Relaxed structures: Ca2Cu4AlGe3

One point defect at a time was put into Ca2Cu4AlGe3: Cu vacancy (site 3 of 3); Al-on-Cu antisite (site 3 of 3); Ge vacancy (5-fold site). The perfect cell has 30 atoms. Its lattice was held, and the atoms relaxed.

Ca2Cu4AlGe3 (P-4m2), relaxed in r2SCAN:
{"group": "P-4m2", "cell": {"a": 4.037, "c": 10.481}, "sites": [["Al", "1c", 0.5, 0.5, 0.5], ["Ca", "2g", 0, 0.5, 0.7573], ["Cu", "1a", 0, 0, 0], ["Cu", "1b", 0.5, 0.5, 0], ["Cu", "2g", 0, 0.5, 0.362], ["Ge", "1d", 0, 0, 0.5], ["Ge", "2g", 0, 0.5, 0.1318]]}

Ca2Cu4AlGe3 (P-4m2), relaxed in PBEsol:
{"group": "P-4m2", "cell": {"a": 4.012, "c": 10.423}, "sites": [["Al", "1c", 0.5, 0.5, 0.5], ["Ca", "2g", 0, 0.5, 0.7575], ["Cu", "1a", 0, 0, 0], ["Cu", "1b", 0.5, 0.5, 0], ["Cu", "2g", 0, 0.5, 0.3613], ["Ge", "1d", 0, 0, 0.5], ["Ge", "2g", 0, 0.5, 0.1319]]}

A neutral Cu vacancy (site 3 of 3) in Ca2Cu4AlGe3 (P-4m2), 30-atom cell, relaxed in r2SCAN:
29
Lattice="4.0373 4.0373 0 -8.0746 4.0373 0 0 0 10.4812" pbc="T T T"
Cu -2.099 2.033 0.011
Cu -0.012 4.123 0.009
Cu -5.975 6.041 0.011
Cu -4.025 7.989 0.009
Ge -6.049 4.03 1.386
Ge -2.025 4.044 1.386
Ge 2.019 4.037 1.368
Ca 0 2.019 2.491
Ca -4.043 2.033 2.582
Ca -4.031 6.041 2.582
Cu -6.078 4.047 3.792
Cu -1.996 4.027 3.792
Cu 2.019 4.037 3.797
Ge -0.002 0.036 5.243
Ge -4.037 4.037 5.22
Ge 0.002 4.001 5.243
Al -2.019 6.056 5.24
Al -1.893 2.02 5.261
Al 1.893 2.018 5.261
Cu -3.966 2.004 6.634
Cu -4.109 6.071 6.634
Ca -6.092 4.045 7.91
Ca -1.983 4.029 7.91
Ca 2.019 4.037 7.954
Ge -4.05 2.049 9.039
Ge -4.025 6.026 9.039
Ge 0 2.019 9.297
Cu -4.037 4.037 10.472
Cu -2.019 6.056 10.469

A neutral Cu vacancy (site 3 of 3) in Ca2Cu4AlGe3 (P-4m2), 30-atom cell, relaxed in PBEsol:
29
Lattice="4.0121 4.0121 0 -8.0242 4.0121 0 0 0 10.4234" pbc="T T T"
Cu -2.054 2.014 0
Cu -5.97 6.01 0
Ge -6.017 4.01 1.378
Ge -2.007 4.014 1.378
Ge 2.006 4.012 1.367
Ca 0 2.006 2.486
Ca -4.018 2.021 2.559
Ca -4.006 6.003 2.559
Cu -6.039 4.023 3.769
Cu -1.985 4.002 3.769
Cu 2.006 4.012 3.776
Ge -0.003 0.028 5.22
Ge -4.012 4.012 5.197
Ge 0.003 3.984 5.22
Al -2.006 6.018 5.218
Al -1.872 2.009 5.254
Al 1.872 2.003 5.254
Cu -3.945 1.994 6.613
Cu -4.08 6.031 6.613
Ca -6.044 4.012 7.875
Ca -1.98 4.013 7.875
Ca 2.006 4.012 7.907
Ge -4.02 2.031 9.004
Ge -4.004 5.993 9.004
Ge 0 2.006 9.144
Cu -4.012 4.012 10.42
Cu -0.006 4.064 10.421
Cu -2.006 6.018 10.416
Cu -4.006 7.973 10.421

A neutral Al-on-Cu antisite (site 3 of 3) in Ca2Cu4AlGe3 (P-4m2), 30-atom cell, relaxed in r2SCAN:
30
Lattice="4.0373 4.0373 0 -8.0746 4.0373 0 0 0 10.4812" pbc="T T T"
Cu -2.061 2.02 0.015
Cu -0.003 4.075 0.022
Cu -6.013 6.054 0.015
Cu -4.035 8.037 0.022
Ge -6.047 4.034 1.382
Ge -2.027 4.041 1.382
Ge 2.019 4.037 1.387
Ca 0 2.019 2.53
Ca -4.028 6.054 2.51
Ca -0.009 6.057 2.51
Cu -6.037 4.024 3.781
Cu 2.019 4.037 3.776
Cu -2.038 4.051 3.781
Al -2.108 2.024 5.176
Ge -4.037 4.037 5.247
Ge -0.009 4.075 5.18
Al -5.966 6.05 5.176
Al -2.019 6.056 5.239
Ge -4.028 8.037 5.18
Al 0 2.019 6.729
Cu -0.011 6.042 6.7
Cu -4.026 6.07 6.7
Ca -6.022 4.022 7.966
Ca 2.019 4.037 8
Ca -2.052 4.053 7.966
Ge -4.048 2.025 9.096
Ge -4.027 6.05 9.096
Ge 0 2.019 9.212
Cu -4.037 4.037 10.48
Cu -2.019 6.056 10.48

A neutral Al-on-Cu antisite (site 3 of 3) in Ca2Cu4AlGe3 (P-4m2), 30-atom cell, relaxed in PBEsol:
30
Lattice="4.0121 4.0121 0 -8.0242 4.0121 0 0 0 10.4234" pbc="T T T"
Cu -2.058 2.01 0.017
Cu -0.005 4.06 0.025
Cu -5.966 6.014 0.017
Cu -4.007 7.976 0.025
Ge -6.008 4.007 1.376
Ge -2.016 4.017 1.376
Ge 2.006 4.012 1.377
Ca 0 2.006 2.508
Ca -4.003 6.016 2.497
Ca -0.009 6.02 2.497
Cu 2.006 4.012 3.746
Cu -5.997 3.998 3.752
Cu -2.028 4.026 3.752
Al -2.086 2.012 5.144
Ge -0.01 4.046 5.145
Al -5.938 6.012 5.144
Ge -4.002 7.991 5.145
Ge -4.012 4.012 5.22
Al -2.006 6.018 5.21
Al 0 2.006 6.716
Cu -4.005 6.037 6.664
Cu -0.007 6 6.664
Ca -5.987 3.999 7.922
Ca -2.037 4.025 7.922
Ca 2.006 4.012 7.962
Ge -4.026 2.015 9.039
Ge -3.999 6.01 9.039
Ge 0 2.006 9.187
Cu -4.012 4.012 10.42
Cu -2.006 6.018 10.421

A neutral Ge vacancy (5-fold site) in Ca2Cu4AlGe3 (P-4m2), 30-atom cell, relaxed in r2SCAN:
29
Lattice="4.0373 4.0373 0 -8.0746 4.0373 0 0 0 10.4812" pbc="T T T"
Cu 0.001 0.048 0.034
Cu -1.965 2.023 0.033
Cu 1.965 2.015 0.033
Cu -0.001 3.989 0.034
Ge -6.053 4.033 1.371
Ge -2.021 4.042 1.371
Ge 2.019 4.037 1.37
Ca -4.05 2.033 2.534
Ca -4.025 6.042 2.534
Ca 0 2.019 2.571
Cu -6.055 4.029 3.796
Cu -2.02 4.046 3.796
Cu 2.019 4.037 3.784
Al -2.069 2.02 5.229
Ge -4.037 4.037 5.243
Ge -0.001 4.077 5.233
Al -6.006 6.055 5.229
Ge -4.037 8.035 5.233
Al -2.019 6.056 5.262
Cu 0 2.019 6.508
Cu -4.041 2.024 6.71
Cu -4.034 6.05 6.71
Ca 2.019 4.037 7.94
Ca -6.064 4.042 7.953
Ca -2.011 4.033 7.953
Ge 0.035 6.025 9.122
Ge -4.072 6.087 9.122
Cu -4.037 4.037 10.468
Cu -2.019 6.056 10.466

A neutral Ge vacancy (5-fold site) in Ca2Cu4AlGe3 (P-4m2), 30-atom cell, relaxed in PBEsol:
29
Lattice="4.0121 4.0121 0 -8.0242 4.0121 0 0 0 10.4234" pbc="T T T"
Ge 2.006 4.012 1.341
Ge -6.013 4.008 1.361
Ge -2.012 4.016 1.361
Ca -4.021 2.015 2.505
Ca -4.003 6.01 2.505
Ca 0 2.006 2.557
Cu 2.006 4.012 3.744
Cu -6.016 4.006 3.768
Cu -2.008 4.018 3.768
Al -2.033 2.004 5.207
Ge -4.012 4.012 5.221
Ge 0.002 4.034 5.209
Al -5.991 6.02 5.207
Al -2.006 6.018 5.238
Ge -4.014 8.003 5.209
Cu 0 2.006 6.562
Cu -4.006 2.003 6.687
Cu -4.018 6.021 6.687
Ca -6.021 4.012 7.917
Ca -2.003 4.012 7.917
Ca 2.006 4.012 7.911
Ge 0.047 5.977 9.098
Ge -4.059 6.059 9.098
Cu 0.005 0.12 10.42
Cu -1.876 2.014 10.417
Cu 1.876 1.998 10.417
Cu -0.005 3.892 10.42
Cu -4.012 4.012 10.411
Cu -2.006 6.018 10.409
